Relaxed structures: W3GeSi5

Shear strain was applied to W3GeSi5 between [100] and [001]. The strain is the decrease of the right angle between them, in hundredths of a radian. Indices refer to the conventional cell of the ordered crystal (Imm2). On the tetragonal axes of the simpler crystal in which Si and Ge aren't told apart, [001] is of the type <001> and [100] is of the type <100>. Only the atoms relaxed in the strained cells.

W3GeSi5 (Imm2), +0.75% shear strain between [100] and [001], relaxed in PBE (GPAW):
{"group": "Cm", "cell": {"a": 8.555, "b": 9.762, "c": 3.251, "beta": 111.9}, "sites": [["Ge", "2a", 0.3336, 0.5, 0.334], ["Si", "2a", 0.1677, 0, 0.6676], ["Si", "4b", 0.1626, 0.3299, 0.6623], ["Si", "4b", 0.3352, 0.1665, 0.3355], ["W", "2a", 0.4973, 0, 0.9968], ["W", "4b", 0.0028, 0.1686, 0.003]]}

W3GeSi5 (Imm2), +1.5% shear strain between [100] and [001], relaxed in PBE (GPAW):
{"group": "Cm", "cell": {"a": 8.532, "b": 9.762, "c": 3.251, "beta": 111.53}, "sites": [["Ge", "2a", 0.3336, 0.5, 0.3345], ["Si", "2a", 0.1677, 0, 0.6676], ["Si", "4b", 0.1626, 0.3299, 0.6619], ["Si", "4b", 0.3352, 0.1665, 0.3358], ["W", "2a", 0.4973, 0, 0.9963], ["W", "4b", 0.0028, 0.1686, 0.0031]]}

W3GeSi5 (Imm2), +2.25% shear strain between [100] and [001], relaxed in PBE (GPAW):
{"group": "Cm", "cell": {"a": 8.51, "b": 9.762, "c": 3.251, "beta": 111.16}, "sites": [["Ge", "2a", 0.1664, 0, 0.6651], ["Si", "2a", 0.3323, 0.5, 0.3325], ["Si", "4b", 0.1648, 0.3335, 0.664], ["Si", "4b", 0.3374, 0.1701, 0.3384], ["W", "2a", 0.0027, 0.5, 0.0042], ["W", "4b", 0.4972, 0.3314, 0.9968]]}
